Magnetic moments of MnRuZn3Sn2 (Pnma)

The starting structure is that of Ru2Zn3Sn2 (Pnma), with the Ru on one of its sites replaced by Mn.

VASP relaxed the atoms and the lattice in PBE, with PBE PAW potentials (Mn_pv, Zn, Ru_pv, Sn_d), a 520 eV cutoff, Gaussian smearing of 0.1 eV and 3×6×2 k-points along the computed cell's own vectors. The spins are collinear and spin–orbit coupling is left out, so no moment has an orbital part. An atom's moment is the part within a sphere round it, so the atoms' moments needn't add up to the cell's. In a test, such moments on V to Ni lay typically 0.2 to 0.4 μB from measured ordered moments. In a test, a search of spin orders like the one below ended with antiparallel spins for three in four known antiferromagnets, and with parallel ones for seven in eight ferromagnets.

Computing times, on virtual CPUs of a shared Intel Xeon server
Method | k-points | Work | Runs | Total CPU time
PBE (VASP) | 3×6×2 | 1 cell of 28 atoms, relaxed | 6 | 7.8 h
A total includes any relaxation, mostly from another method's geometry, and further runs for band edges, spin states, other properties or references, whose cells and meshes can differ.

The PBE formation energy is against the pure elements, each relaxed by the same method, and has no fitted corrections. In a test on known compounds, such values lay typically 0.05 eV per atom from measured enthalpies, and over 0.18 in one case of ten. It doesn't show whether the crystal is stable against other compounds.

Property | Method and value
Net spin moment of the 28-atom cell | PBE gives 10.24 μB
Formation energy | PBE gives −0.052 eV/atom
Volume | PBE gives 17.09 Å³ per atom

In PBE the state given has parallel spins, and no gap or one of under 0.1 eV. Its spins started with sizes of 4 μB on Mn. The crystal was first relaxed from a start with parallel spins, and two other patterns of signs were then tried at that geometry. The first state is the one given. The nearest other had antiparallel spins that cancel, and lay 25 meV per atom of Mn above it. An order that wasn't tried may lie lower. The relaxation kept the symmetry of the atoms and their starting spins. Any distortions of under 0.02 Å were then averaged out.

The crystal is orthorhombic, Pnma (No. 62), with a = 8.254 Å, b = 4.239 Å, c = 13.675 Å. These and the sites are of the conventional cell, and the computed one has 28 atoms.

Element | Site | Position | Spin moment in PBE (μB)
Mn | 4c | 0.3488, 1/4, 0.1321 | 2.84
Zn | 4c | 0.0096, 1/4, 0.5496 | −0.05
Zn | 4c | 0.1650, 3/4, 0.1320 | −0.04
Zn | 4c | 0.0813, 1/4, 0.7427 | −0.04
Ru | 4c | 0.4738, 1/4, 0.3525 | 0.02
Sn | 4c | 0.1611, 1/4, 0.3118 | −0.07
Sn | 4c | 0.1471, 1/4, 0.9715 | −0.06